Relaxed structures: AgInW2O8

Biaxial strain was applied to AgInW2O8 in the (001) plane. Positive strain is tensile. The atoms and the rest of the lattice relaxed, so that the only stress is the imposed one.

AgInW2O8 (P2/c), relaxed in r2SCAN (VASP):
{"group": "P2/c", "cell": {"a": 10.26, "b": 5.844, "c": 5.061, "beta": 91.03}, "sites": [["Ag", "2e", 0, 0.3157, 0.25], ["In", "2f", 0.5, 0.315, 0.25], ["O", "4g", 0.1463, 0.3684, 0.6182], ["O", "4g", 0.1703, 0.0956, 0.0625], ["O", "4g", 0.3686, 0.1036, 0.4498], ["O", "4g", 0.3848, 0.3768, 0.8957], ["W", "4g", 0.2591, 0.1764, 0.7542]]}

AgInW2O8 (P2/c), relaxed in PBEsol (Quantum ESPRESSO):
{"group": "P2/c", "cell": {"a": 10.16, "b": 5.835, "c": 5.039, "beta": 91.22}, "sites": [["Ag", "2e", 0, 0.3196, 0.25], ["In", "2f", 0.5, 0.3147, 0.25], ["O", "4g", 0.1435, 0.3667, 0.6131], ["O", "4g", 0.1682, 0.097, 0.0636], ["O", "4g", 0.3684, 0.1019, 0.4486], ["O", "4g", 0.3845, 0.3778, 0.8947], ["W", "4g", 0.258, 0.175, 0.7538]]}

AgInW2O8 (P2/c), -0.8% biaxial strain in the (001) plane, relaxed in r2SCAN (VASP):
{"group": "P2/c", "cell": {"a": 10.18, "b": 5.798, "c": 5.093, "beta": 91.12}, "sites": [["Ag", "2e", 0, 0.3144, 0.25], ["In", "2f", 0.5, 0.3154, 0.25], ["O", "4g", 0.1449, 0.371, 0.6193], ["O", "4g", 0.1684, 0.0957, 0.0608], ["O", "4g", 0.3681, 0.1041, 0.4504], ["O", "4g", 0.3847, 0.3772, 0.8958], ["W", "4g", 0.258, 0.1761, 0.754]]}

AgInW2O8 (P2/c), -0.8% biaxial strain in the (001) plane, relaxed in PBEsol (Quantum ESPRESSO):
{"group": "P2/c", "cell": {"a": 10.079, "b": 5.789, "c": 5.072, "beta": 91.27}, "sites": [["Ag", "2e", 0, 0.3184, 0.25], ["In", "2f", 0.5, 0.315, 0.25], ["O", "4g", 0.1422, 0.3693, 0.6146], ["O", "4g", 0.1664, 0.0972, 0.0624], ["O", "4g", 0.3679, 0.1024, 0.4495], ["O", "4g", 0.3843, 0.3783, 0.895], ["W", "4g", 0.257, 0.1747, 0.7541]]}

AgInW2O8 (P2/c), -1.6% biaxial strain in the (001) plane, relaxed in r2SCAN (VASP):
{"group": "P2/c", "cell": {"a": 10.098, "b": 5.751, "c": 5.126, "beta": 91.35}, "sites": [["Ag", "2e", 0, 0.3129, 0.25], ["In", "2f", 0.5, 0.3156, 0.25], ["O", "4g", 0.1436, 0.3734, 0.6188], ["O", "4g", 0.1665, 0.0959, 0.0579], ["O", "4g", 0.3677, 0.1044, 0.4507], ["O", "4g", 0.3846, 0.3778, 0.8956], ["W", "4g", 0.257, 0.1758, 0.7531]]}

AgInW2O8 (P2/c), -1.6% biaxial strain in the (001) plane, relaxed in PBEsol (Quantum ESPRESSO):
{"group": "P2/c", "cell": {"a": 9.998, "b": 5.742, "c": 5.106, "beta": 91.43}, "sites": [["Ag", "2e", 0, 0.3168, 0.25], ["In", "2f", 0.5, 0.3153, 0.25], ["O", "4g", 0.1408, 0.3715, 0.615], ["O", "4g", 0.1646, 0.0975, 0.0603], ["O", "4g", 0.3675, 0.1029, 0.4502], ["O", "4g", 0.3842, 0.3789, 0.895], ["W", "4g", 0.256, 0.1743, 0.7537]]}

AgInW2O8 (P2/c), -2.4% biaxial strain in the (001) plane, relaxed in r2SCAN (VASP):
{"group": "P2/c", "cell": {"a": 10.016, "b": 5.704, "c": 5.161, "beta": 91.62}, "sites": [["Ag", "2e", 0, 0.311, 0.25], ["In", "2f", 0.5, 0.3156, 0.25], ["O", "4g", 0.1423, 0.3758, 0.618], ["O", "4g", 0.1646, 0.096, 0.0544], ["O", "4g", 0.3673, 0.1048, 0.451], ["O", "4g", 0.3844, 0.3782, 0.8952], ["W", "4g", 0.256, 0.1754, 0.752]]}

AgInW2O8 (P2/c), -2.4% biaxial strain in the (001) plane, relaxed in PBEsol (Quantum ESPRESSO):
{"group": "P2/c", "cell": {"a": 9.916, "b": 5.695, "c": 5.142, "beta": 91.65}, "sites": [["Ag", "2e", 0, 0.3153, 0.25], ["In", "2f", 0.5, 0.3154, 0.25], ["O", "4g", 0.1395, 0.3737, 0.6148], ["O", "4g", 0.1629, 0.0979, 0.0576], ["O", "4g", 0.3671, 0.1034, 0.4508], ["O", "4g", 0.3841, 0.3794, 0.8949], ["W", "4g", 0.2551, 0.1739, 0.753]]}

AgInW2O8 (P2/c), -2.4% biaxial strain in the (001) plane, other dimensions held, relaxed in r2SCAN (VASP):
{"group": "P2/c", "cell": {"a": 10.016, "b": 5.704, "c": 5.061, "beta": 90.93}, "sites": [["Ag", "2e", 0, 0.3126, 0.25], ["In", "2f", 0.5, 0.3128, 0.25], ["O", "4g", 0.1429, 0.3781, 0.6162], ["O", "4g", 0.1635, 0.095, 0.0613], ["O", "4g", 0.3679, 0.1007, 0.4531], ["O", "4g", 0.3837, 0.3811, 0.8975], ["W", "4g", 0.2555, 0.1785, 0.7549]]}

AgInW2O8 (P2/c), -2.4% biaxial strain in the (001) plane, other dimensions held, relaxed in PBEsol (Quantum ESPRESSO):
{"group": "P2/c", "cell": {"a": 9.917, "b": 5.695, "c": 5.039, "beta": 91.17}, "sites": [["Ag", "2e", 0, 0.3158, 0.25], ["In", "2f", 0.5, 0.3121, 0.25], ["O", "4g", 0.1403, 0.3768, 0.6116], ["O", "4g", 0.1615, 0.0963, 0.0629], ["O", "4g", 0.3679, 0.0989, 0.4529], ["O", "4g", 0.3833, 0.3827, 0.8969], ["W", "4g", 0.2545, 0.1772, 0.755]]}
